Crystal record: Cd6Se3Te2S (P31m)

Cd6Se3Te2S was built from Mg2SeTe (P3m1) by replacing Mg by Cd, then replacing 33.3% of the Te by S in an ordered pattern.

Method
We optimised the atoms and lattice with plane-wave HSE06 in our DFT code, keeping the symmetry. For comparison we relaxed it with r2SCAN (our DFT code) and the machine-learned potential PET-MAD-S 1.6.

Computing times, on virtual CPUs of a shared AMD EPYC server
Method | k-points | One run
HSE06 (our DFT code) | 3×4×4 | 80 s on 4 CPUs
r2SCAN (our DFT code) | 3×4×4 | 79 s on 1 CPU
rSCAN (GPAW) | 3×4×4 | not given
HISS (our DFT code) | 3×3×3 | 1.9 min on 2 CPUs
PET-MAD-S 1.6 | n/a | under 1 s on 1 CPU
One run is the wall time to compute the 12-atom cell from scratch, at fixed geometry with those k-points, plus any analysis of its bands, orbitals and charges, which differs between methods. Semilocal runs correct the energies, forces and stresses of HISS (our DFT code) for a coarse k-mesh, and a single run's time leaves them out.

Spin-orbit coupling is left out of the properties listed below, though the crystal holds Te. The formation energy's elemental references include the S8 molecule.

Properties
Property | HSE06 | r2SCAN | PET-MAD-S 1.6
Band gap (eV) | 1.48 | 1.07 | n/a
Formation energy (eV/atom) | −0.702 | −0.696 | −0.702
Volume per atom (Å³) | 30.35 | 30.23 | 30.24
Bulk modulus (GPa) | n/a | n/a | 45

In HSE06 the gap is direct in this ordered cell. Local-orbital LDA in the program CP2K disagrees on the band gap, giving 0.44 eV. WC in the program ABINIT disagrees on the band gap, giving 0.44 eV.

Stability
At 0 K, HSE06 finds no imaginary vibration at the zone centre. Its HSE06 energy of mixing from Cd2SeTe and Cd2SeS in the P3m1 structure is −3 meV/atom.

Structure
The crystal is trigonal (P31m). Its primitive cell in POSCAR format:
Cd6Se3Te2S
1.0
0 0 7.1998
0 7.6422 0
-6.6183 -3.8211 0
Cd Se S Te
6 3 1 2
Direct
0.9611 0 0
0.9989 0.3333 0.6667
0.9989 0.6667 0.3333
0.4722 0.3089 0
0.4722 0.6911 0.6911
0.4722 0 0.3089
0.1023 0.3252 0
0.1023 0.6748 0.6748
0.1023 0 0.3252
0.6037 0 0
0.6051 0.3333 0.6667
0.6051 0.6667 0.3333